Relaxed structures: Pt2GeSi2

Films of Pt2GeSi2 were cut with (001) or (100) faces. Each has the bulk's composition, and bare surfaces. Indices refer to the conventional cell of the ordered crystal (P21/m). The in-plane lattice was held at the bulk's, and all atoms relaxed.

The (100) surface of Pt2GeSi2 (P21/m), 11.9 Å film, relaxed in r2SCAN:
20
Lattice="3.6282 0 0 0 7.8721 0 0 0 24.1516" pbc="T T F"
Ge 2.721 2.341 6.564
Pt 0.907 0.674 7.673
Pt 0.907 3.46 7.933
Si 2.721 4.947 8.21
Si 2.721 7.216 8.34
Si 0.907 1.861 9.728
Pt 2.721 3.376 10.225
Pt 2.721 6.349 10.714
Si 0.907 7.847 11.105
Ge 0.907 4.664 11.587
Ge 2.721 2.422 12.565
Si 2.721 7.111 13.046
Pt 0.907 0.736 13.438
Pt 0.907 3.709 13.927
Si 2.721 5.224 14.424
Si 0.907 7.741 15.812
Si 0.907 2.138 15.941
Pt 2.721 3.625 16.219
Pt 2.721 6.412 16.479
Ge 0.907 4.744 17.588

The (100) surface of Pt2GeSi2 (P21/m), 11.9 Å film, relaxed in PBEsol:
20
Lattice="3.6015 -0.0001 0 -0.0001 7.8699 0 0 0 24.1516" pbc="T T F"
Ge 2.701 2.343 6.59
Pt 0.9 0.712 7.678
Pt 0.9 3.492 7.953
Si 2.701 4.985 8.231
Si 2.701 7.261 8.378
Si 0.9 1.878 9.74
Pt 2.701 3.4 10.225
Pt 2.701 6.343 10.709
Si 0.9 7.857 11.106
Ge 0.9 4.679 11.608
Ge 2.701 2.404 12.543
Si 2.701 7.096 13.046
Pt 0.9 0.741 13.442
Pt 0.9 3.683 13.926
Si 2.701 5.205 14.412
Si 0.9 7.692 15.774
Si 0.9 2.098 15.921
Pt 2.701 3.592 16.198
Pt 2.701 6.371 16.473
Ge 0.9 4.74 17.561
